Tetragonal SrHfPt2 from first principles

SrHfPt2 was derived from SrHfPd2 (P4/mmm) by replacing Pd by Pt.

Method
We optimised the atoms and lattice with plane-wave r2SCAN in our DFT code, keeping the symmetry. We then ran RPA@r2SCAN (VASP) on the result. For comparison we relaxed it with the hybrid HSE06 (our DFT code) and PBEsol (GPAW).

Computing times, on virtual CPUs of a shared AMD EPYC server
Method | k-points | One run
r2SCAN (our DFT code) | 11×11×5 | 29 s on 1 CPU
r2SCAN (VASP) | 11×11×5 | not given
PBEsol (GPAW) | 11×11×5 | not given
OFR2 (VASP) | 11×11×5 | not given
r2SCAN+rVV10 (VASP) | 11×11×5 | not given
HISS (our DFT code) | 9×9×4 | 30 s on 4 CPUs
HSE06 (our DFT code) | 9×9×4 | 30 s on 4 CPUs
RPA@r2SCAN (VASP) | n/a | not given
One run is the wall time to compute the 4-atom cell from scratch, at fixed geometry with those k-points, plus any analysis of its bands, orbitals and charges, which differs between methods. The RPA's time for a cell covers about twenty starts of its program, on the primitive cell and several k-meshes, which count as one run.

The RPA's numerical error is about 5 meV per atom in a crystal with a clear gap and 15 in one without, or at times three times that, so it doesn't resolve smaller differences. The Fermi velocity is from interpolated bands, which at times puts it 10 to 20% too low. HSE06 tends to make a metal's bands too wide and its moments too large, so a GGA is often nearer to measurement. The density of states is a broadened average over interpolated bands, and can be 20% or more from the value at the Fermi level itself.

Structure
The crystal is tetragonal (P4/mmm). Its primitive cell in POSCAR format:
SrHfPt2
1.0
3.382 0 0
0 3.382 0
0 0 7.4835
Sr Pt Hf
1 2 1
Direct
0 0 0
0.5 0.5 0.3065
0.5 0.5 0.6935
0 0 0.5

Stability
At 0 K, r2SCAN finds no imaginary vibration at the zone centre.

Properties
Formation energy (eV/atom): r2SCAN gives −1.006, HSE06 gives −1.016, PBEsol gives −0.883, RPA@r2SCAN gives −0.928
Volume per atom (Å³): r2SCAN gives 21.40, HSE06 gives 21.59, PBEsol gives 20.97
Bulk modulus (GPa): HSE06 gives 96
Density of states at E_F (states/eV per atom): r2SCAN gives 0.52, HSE06 gives 0.42, PBEsol gives 0.55
Shear modulus (GPa): HSE06 gives 41
Debye temperature from elasticity (K): HSE06 gives 216
Highest phonon at Γ (cm⁻¹): r2SCAN gives 156, HSE06 gives 153, PBEsol gives 157
Mean Fermi velocity (10⁵ m/s): r2SCAN gives 5.3, HSE06 gives 5.8, PBEsol gives 5.0

It has no band gap in r2SCAN. It has none in HISS or HSE06 either.